Relaxed structures: MgS

A uniaxial stress strained MgS along [001]. Positive strain is tensile. The atoms and the rest of the lattice relaxed, so that the only stress is the imposed one.

MgS (Fm-3m), -0.5% uniaxial strain along [001], relaxed in PBEsol (VASP):
{"group": "I4/mmm", "cell": {"a": 3.666, "c": 5.153}, "sites": [["Mg", "2a", 0, 0, 0], ["S", "2b", 0, 0, 0.5]]}

MgS (Fm-3m), -1% uniaxial strain along [001], relaxed in PBEsol (VASP):
{"group": "I4/mmm", "cell": {"a": 3.67, "c": 5.127}, "sites": [["Mg", "2a", 0, 0, 0], ["S", "2b", 0, 0, 0.5]]}

MgS (Fm-3m), -1.5% uniaxial strain along [001], relaxed in PBEsol (VASP):
{"group": "I4/mmm", "cell": {"a": 3.674, "c": 5.101}, "sites": [["Mg", "2a", 0, 0, 0], ["S", "2b", 0, 0, 0.5]]}

MgS (Fm-3m), -1.5% uniaxial strain along [001], other dimensions held, relaxed in PBEsol (VASP):
{"group": "I4/mmm", "cell": {"a": 3.662, "c": 5.101}, "sites": [["Mg", "2a", 0, 0, 0], ["S", "2b", 0, 0, 0.5]]}
